Relaxed structures: BeCdZn2S4

Biaxial strain was applied to BeCdZn2S4 in the (0001) plane. Positive strain is tensile. Indices refer to the conventional cell of the ordered crystal (R3m). The atoms and the rest of the lattice relaxed, so that the only stress is the imposed one.

BeCdZn2S4 (R3m), -3% biaxial strain in the (0001) plane, relaxed in r2SCAN:
{"group": "R3m", "cell": {"a": 3.674, "c": 38.544}, "sites": [["Be", "3a", 0, 0, 0.251], ["Cd", "3a", 0, 0, 0.7531], ["S", "3a", 0, 0, 0.0538], ["S", "3a", 0, 0, 0.305], ["S", "3a", 0, 0, 0.5676], ["S", "3a", 0, 0, 0.8177], ["Zn", "3a", 0, 0, 0.5076], ["Zn", "3a", 0, 0, 0.9944]]}

BeCdZn2S4 (R3m), -3% biaxial strain in the (0001) plane, relaxed in PBEsol:
{"group": "R3m", "cell": {"a": 3.649, "c": 38.29}, "sites": [["Be", "3a", 0, 0, 0.7492], ["Cd", "3a", 0, 0, 0.2468], ["S", "3a", 0, 0, 0.1824], ["S", "3a", 0, 0, 0.4323], ["S", "3a", 0, 0, 0.6951], ["S", "3a", 0, 0, 0.9461], ["Zn", "3a", 0, 0, 0.0056], ["Zn", "3a", 0, 0, 0.4924]]}

BeCdZn2S4 (R3m), -1.5% biaxial strain in the (0001) plane, relaxed in r2SCAN:
{"group": "R3m", "cell": {"a": 3.731, "c": 38.201}, "sites": [["Be", "3a", 0, 0, 0.251], ["Cd", "3a", 0, 0, 0.7525], ["S", "3a", 0, 0, 0.0542], ["S", "3a", 0, 0, 0.3054], ["S", "3a", 0, 0, 0.5678], ["S", "3a", 0, 0, 0.818], ["Zn", "3a", 0, 0, 0.5071], ["Zn", "3a", 0, 0, 0.994]]}

BeCdZn2S4 (R3m), -1.5% biaxial strain in the (0001) plane, relaxed in PBEsol:
{"group": "R3m", "cell": {"a": 3.705, "c": 37.93}, "sites": [["Be", "3a", 0, 0, 0.2507], ["Cd", "3a", 0, 0, 0.7526], ["S", "3a", 0, 0, 0.0543], ["S", "3a", 0, 0, 0.3054], ["S", "3a", 0, 0, 0.5679], ["S", "3a", 0, 0, 0.8179], ["Zn", "3a", 0, 0, 0.5071], ["Zn", "3a", 0, 0, 0.9941]]}

BeCdZn2S4 (R3m), +1.5% biaxial strain in the (0001) plane, relaxed in r2SCAN:
{"group": "R3m", "cell": {"a": 3.845, "c": 37.528}, "sites": [["Be", "3a", 0, 0, 0.251], ["Cd", "3a", 0, 0, 0.7514], ["S", "3a", 0, 0, 0.0551], ["S", "3a", 0, 0, 0.3064], ["S", "3a", 0, 0, 0.5681], ["S", "3a", 0, 0, 0.8184], ["Zn", "3a", 0, 0, 0.5061], ["Zn", "3a", 0, 0, 0.9935]]}

BeCdZn2S4 (R3m), +1.5% biaxial strain in the (0001) plane, relaxed in PBEsol:
{"group": "R3m", "cell": {"a": 3.818, "c": 37.229}, "sites": [["Be", "3a", 0, 0, 0.2507], ["Cd", "3a", 0, 0, 0.7515], ["S", "3a", 0, 0, 0.0552], ["S", "3a", 0, 0, 0.3064], ["S", "3a", 0, 0, 0.5683], ["S", "3a", 0, 0, 0.8184], ["Zn", "3a", 0, 0, 0.506], ["Zn", "3a", 0, 0, 0.9935]]}

BeCdZn2S4 (R3m), +3% biaxial strain in the (0001) plane, relaxed in r2SCAN:
{"group": "R3m", "cell": {"a": 3.901, "c": 37.2}, "sites": [["Be", "3a", 0, 0, 0.749], ["Cd", "3a", 0, 0, 0.2491], ["S", "3a", 0, 0, 0.1814], ["S", "3a", 0, 0, 0.4318], ["S", "3a", 0, 0, 0.6932], ["S", "3a", 0, 0, 0.9445], ["Zn", "3a", 0, 0, 0.0067], ["Zn", "3a", 0, 0, 0.4944]]}

BeCdZn2S4 (R3m), +3% biaxial strain in the (0001) plane, relaxed in PBEsol:
{"group": "R3m", "cell": {"a": 3.875, "c": 36.891}, "sites": [["Be", "3a", 0, 0, 0.2507], ["Cd", "3a", 0, 0, 0.7509], ["S", "3a", 0, 0, 0.0557], ["S", "3a", 0, 0, 0.3068], ["S", "3a", 0, 0, 0.5684], ["S", "3a", 0, 0, 0.8186], ["Zn", "3a", 0, 0, 0.5056], ["Zn", "3a", 0, 0, 0.9933]]}

BeCdZn2S4 (R3m), +3% biaxial strain in the (0001) plane, other dimensions held, relaxed in r2SCAN:
{"group": "R3m", "cell": {"a": 3.901, "c": 37.863}, "sites": [["Be", "3a", 0, 0, 0.7487], ["Cd", "3a", 0, 0, 0.2489], ["S", "3a", 0, 0, 0.1817], ["S", "3a", 0, 0, 0.432], ["S", "3a", 0, 0, 0.6935], ["S", "3a", 0, 0, 0.9447], ["Zn", "3a", 0, 0, 0.0064], ["Zn", "3a", 0, 0, 0.4941]]}

BeCdZn2S4 (R3m), +3% biaxial strain in the (0001) plane, other dimensions held, relaxed in PBEsol:
{"group": "R3m", "cell": {"a": 3.875, "c": 37.576}, "sites": [["Be", "3a", 0, 0, 0.251], ["Cd", "3a", 0, 0, 0.7511], ["S", "3a", 0, 0, 0.0555], ["S", "3a", 0, 0, 0.3066], ["S", "3a", 0, 0, 0.5681], ["S", "3a", 0, 0, 0.8183], ["Zn", "3a", 0, 0, 0.5058], ["Zn", "3a", 0, 0, 0.9936]]}
